Crystal record: Na2FeI4 (P-42m)

This crystal was modelled from Ag2MnI4 (P-42m) by replacing Mn by Fe, then replacing Ag by Na.

rVV10: plane-wave DFT (our DFT code), gave the structure
HSE12: hybrid DFT (our DFT code), at the rVV10 geometry

Computing times, on virtual CPUs of a shared AMD EPYC server
Method | k-points | One run
rVV10 (our DFT code) | 6×6×7 | 93 s on 2 CPUs
HSE12 (our DFT code) | 4×4×4 | 86 s on 6 CPUs
HSE06 (our DFT code) | 6×6×7 | 67 s on 16 CPUs
PBEsol+DMFT (w2dynamics) | 8×4×4 | not given
One run is the wall time to compute the 7-atom cell from scratch, at fixed geometry with those k-points, plus any analysis of its bands, orbitals and charges, which differs between methods. DMFT's k-points and times are for primitive cells, which can have fewer atoms, and one run covers its bands and all the iterations of its loop.

The cell's proportions changed by 53% as it relaxed. Spin-orbit coupling is left out of the properties listed below, though the crystal holds I. The formation energy's elemental references include the I2 molecule. HSE12 is a refit of the screened hybrid HSE06, with more exact exchange. Bulk Na2FeI4 was computed with parallel spins. At its relaxed geometry under rVV10, the lower of two antiparallel starts ends within 15 meV per magnetic atom, so the true order is left open. The geometry comes from the rVV10 functional, which tends to make lattice constants too large, by up to about 3%.

Tetragonal, P-42m (No. 111), with a = 7.720 Å, c = 4.780 Å
Fe 1a (0, 0, 0)
Na 2e (0, 1/2, 0)
I 4n (0.219, 0.219, 0.267)

Na has 4 I at 3.03 Å; Fe has 4 I at 2.71 Å.

At 0 K, rVV10 finds it unstable, with imaginary vibration at the zone centre (down to 41i cm⁻¹).

Property | Method and value
Band gap (eV) | rVV10 gives 0.00, HSE12 gives 3.98
Formation energy (eV/atom) | rVV10 gives −0.951
Spin moment per atom (μB) | rVV10 gives 0.57, HSE12 gives 0.57
Volume per atom (Å³) | rVV10 gives 40.70
Highest TO phonon at Γ (cm⁻¹) | rVV10 gives 205

It has no band gap in rVV10. r2SCAN+rVV10 in our DFT code has no result, as it relaxes the crystal to another structure. OFR2 in the program VASP has no result, as it failed a test of convergence. Dynamical mean-field theory (PBEsol+DMFT in w2dynamics; U = 7.2 eV and J = 0.82 eV on Fe d; a static U of 3 eV on I p) describes the paramagnet at 600 K. Such results depend on U and J, and a gap is typically 0.6 eV off. The paramagnet is an insulator, whose states are 71% Fe d just below the gap and 81% just above. It has a gap of about 3.4 eV and unscreened d moments of up to 3.9 μB.